Relaxed structures: Co2AlSi2

In Co2AlSi2, one Co atom in 18 was replaced by Fe, Ni or Ir. All runs used one cell of 45 atoms, in which the atoms and the lattice relaxed.

Fe substituting for Co in Co2AlSi2 (P-3m1), 1 in 18, relaxed in r2SCAN:
{"group": "R3m", "cell": {"a": 11.681, "c": 13.76}, "sites": [["Al", "9b", 0.2221, 0.4442, 0.1109], ["Al", "9b", 0.2222, 0.1111, 0.7782], ["Al", "9b", 0.2222, 0.1111, 0.11], ["Co", "3a", 0, 0, 0.3902], ["Co", "3a", 0, 0, 0.7246], ["Co", "9b", 0.1099, 0.5549, 0.498], ["Co", "9b", 0.1104, 0.5552, 0.8321], ["Co", "9b", 0.1109, 0.2218, 0.4985], ["Co", "18c", 0, 0.3339, 0.0572], ["Fe", "3a", 0, 0, 0.0575], ["Si", "3a", 0, 0, 0.2268], ["Si", "3a", 0, 0, 0.5607], ["Si", "3a", 0, 0, 0.8943], ["Si", "9b", 0.1095, 0.219, 0.9951], ["Si", "9b", 0.1109, 0.5555, 0.9951], ["Si", "9b", 0.1111, 0.2222, 0.6616], ["Si", "18c", 0.0003, 0.3335, 0.894]]}

Fe substituting for Co in Co2AlSi2 (P-3m1), 1 in 18, relaxed in PBEsol:
{"group": "R3m", "cell": {"a": 11.685, "c": 13.755}, "sites": [["Al", "9b", 0.2221, 0.4442, 0.7776], ["Al", "9b", 0.2221, 0.1111, 0.4449], ["Al", "9b", 0.2221, 0.1111, 0.7767], ["Co", "3a", 0, 0, 0.057], ["Co", "3a", 0, 0, 0.3913], ["Co", "9b", 0.1099, 0.5549, 0.1646], ["Co", "9b", 0.1105, 0.5552, 0.4987], ["Co", "9b", 0.1109, 0.2219, 0.1651], ["Co", "18c", 0, 0.3339, 0.724], ["Fe", "3a", 0, 0, 0.7242], ["Si", "3a", 0, 0, 0.2273], ["Si", "3a", 0, 0, 0.5608], ["Si", "3a", 0, 0, 0.8934], ["Si", "9b", 0.1095, 0.2191, 0.6618], ["Si", "9b", 0.1109, 0.5555, 0.6618], ["Si", "9b", 0.1111, 0.2222, 0.3284], ["Si", "18c", 0.0004, 0.3335, 0.5606]]}

Ni substituting for Co in Co2AlSi2 (P-3m1), 1 in 18, relaxed in r2SCAN:
{"group": "R3m", "cell": {"a": 11.691, "c": 13.745}, "sites": [["Al", "9b", 0.2215, 0.4431, 0.4467], ["Al", "9b", 0.2218, 0.1109, 0.1114], ["Al", "9b", 0.2221, 0.4443, 0.1105], ["Co", "3a", 0, 0, 0.0575], ["Co", "3a", 0, 0, 0.3897], ["Co", "9b", 0.1104, 0.2208, 0.4986], ["Co", "9b", 0.1108, 0.2215, 0.831], ["Co", "9b", 0.1108, 0.5554, 0.8316], ["Co", "18c", 0.0001, 0.3329, 0.7238], ["Ni", "3a", 0, 0, 0.7239], ["Si", "3a", 0, 0, 0.227], ["Si", "3a", 0, 0, 0.5592], ["Si", "3a", 0, 0, 0.8948], ["Si", "9b", 0.1058, 0.5529, 0.328], ["Si", "9b", 0.1111, 0.2222, 0.3284], ["Si", "9b", 0.1111, 0.5555, 0.6616], ["Si", "18c", 0.0002, 0.3327, 0.227]]}

Ni substituting for Co in Co2AlSi2 (P-3m1), 1 in 18, relaxed in PBEsol:
{"group": "R3m", "cell": {"a": 11.698, "c": 13.738}, "sites": [["Al", "9b", 0.2215, 0.4431, 0.4466], ["Al", "9b", 0.2218, 0.1109, 0.1114], ["Al", "9b", 0.2221, 0.4443, 0.1105], ["Co", "3a", 0, 0, 0.0577], ["Co", "3a", 0, 0, 0.3898], ["Co", "9b", 0.1104, 0.2208, 0.4986], ["Co", "9b", 0.1108, 0.2215, 0.8309], ["Co", "9b", 0.1108, 0.5554, 0.8315], ["Co", "18c", 0, 0.3329, 0.7238], ["Ni", "3a", 0, 0, 0.7242], ["Si", "3a", 0, 0, 0.2269], ["Si", "3a", 0, 0, 0.5593], ["Si", "3a", 0, 0, 0.8948], ["Si", "9b", 0.1059, 0.5529, 0.3281], ["Si", "9b", 0.1111, 0.2221, 0.3285], ["Si", "9b", 0.1111, 0.2222, 0.995], ["Si", "18c", 0.0002, 0.3326, 0.2269]]}

Ir substituting for Co in Co2AlSi2 (P-3m1), 1 in 18, relaxed in r2SCAN:
{"group": "R3m", "cell": {"a": 11.727, "c": 13.825}, "sites": [["Al", "9b", 0.2197, 0.4395, 0.4468], ["Al", "9b", 0.2219, 0.1109, 0.1124], ["Al", "9b", 0.2221, 0.4443, 0.1105], ["Co", "3a", 0, 0, 0.0597], ["Co", "3a", 0, 0, 0.388], ["Co", "9b", 0.11, 0.555, 0.5003], ["Co", "9b", 0.1104, 0.5552, 0.8321], ["Co", "9b", 0.1108, 0.2217, 0.4966], ["Co", "18c", 0.0013, 0.3346, 0.7238], ["Ir", "3a", 0, 0, 0.7209], ["Si", "3a", 0, 0, 0.2269], ["Si", "3a", 0, 0, 0.5526], ["Si", "3a", 0, 0, 0.8994], ["Si", "9b", 0.1023, 0.5512, 0.3266], ["Si", "9b", 0.1106, 0.5553, 0.9946], ["Si", "9b", 0.1107, 0.5554, 0.6626], ["Si", "18c", 0.0005, 0.3328, 0.227]]}

Ir substituting for Co in Co2AlSi2 (P-3m1), 1 in 18, relaxed in PBEsol:
{"group": "R3m", "cell": {"a": 11.731, "c": 13.817}, "sites": [["Al", "9b", 0.2197, 0.4394, 0.4469], ["Al", "9b", 0.2219, 0.1109, 0.1124], ["Al", "9b", 0.2221, 0.4443, 0.1104], ["Co", "3a", 0, 0, 0.0598], ["Co", "3a", 0, 0, 0.3881], ["Co", "9b", 0.11, 0.555, 0.5001], ["Co", "9b", 0.1104, 0.5552, 0.832], ["Co", "9b", 0.1108, 0.2216, 0.4966], ["Co", "18c", 0.0013, 0.3346, 0.7238], ["Ir", "3a", 0, 0, 0.7211], ["Si", "3a", 0, 0, 0.2268], ["Si", "3a", 0, 0, 0.5527], ["Si", "3a", 0, 0, 0.8993], ["Si", "9b", 0.1025, 0.5513, 0.3267], ["Si", "9b", 0.1106, 0.5553, 0.9947], ["Si", "9b", 0.1108, 0.5554, 0.6627], ["Si", "18c", 0.0005, 0.3328, 0.227]]}
